Crystal record: CuPdSn (I4/mmm)

CuPdSn was derived from CuAuSn (I4/mmm) by replacing Au by Pd.

Structure relaxed by PBE in the program VASP. Relaxed separately: the machine-learned potential PET-OMat-S.

Computing times, on virtual CPUs of a shared server
Method | k-points | One run
PBE (VASP) | 9×9×9 | 2.3 min on 1 CPU
r2SCAN (VASP) | 9×9×9 | 3 min on 2 CPUs
PET-OMat-S | n/a | under 1 s on 1 CPU
One run is the wall time to compute the 6-atom cell from scratch, at fixed geometry with those k-points, plus any analysis of its bands, orbitals and charges, which differs between methods.

PBE: This metal's shear constants change too much with the k-mesh or smearing to give. The plasma energy is the unscreened one, from the bands' slopes on the Fermi surface, which was sampled on a fine grid of its own, and not on the k-mesh. It is not the plasmon's energy, which is shifted by transitions between bands. Among metals that have been measured, Drude fits to optical data mostly come within 10% of such values for simple and noble metals. They are up to about 40% lower for transition metals and their compounds, and lower still for strongly correlated ones. The mean over directions is a root mean square. The product ρλ of resistivity and mean free path follows from the Fermi surface alone, which was sampled on a fine grid of its own, and not on the k-mesh. It assumes one mean free path λ for all electrons, and gives neither ρ nor λ by itself. The smaller it is, the less resistivity a thin film's or wire's surfaces add. As a guide to real films it is rough: among metals that have been measured, fits to resistivity against thickness match it for some, and are larger for most, at times tenfold. The mean over directions is a harmonic one, and can be far from the value in any one direction: here the values in the basal plane and along c differ by a factor of up to 1.8.

Tetragonal, I4/mmm (No. 139), with a = 3.878 Å, c = 13.716 Å
Cu 4c (0, 1/2, 0)
Sn 4e (0, 0, 0.3328)
Pd 4e (0, 0, 0.1302)

Property | Method and value
Formation energy (eV/atom) | PBE gives −0.263, PET-OMat-S gives −0.269
Volume per atom (Å³) | PBE gives 17.19, PET-OMat-S gives 17.14
Drude plasma energy (mean over directions), in eV | PBE gives 6.30
Resistivity times mean free path, ρλ (mean over directions), in 10⁻¹⁶ Ω m² | PBE gives 11.1

It has no band gap in PBE.

At 0 K, PBE finds no imaginary vibration at the zone centre, though PET-OMat-S finds it unstable, with imaginary vibration in a supercell of 24 atoms (down to 33i cm⁻¹).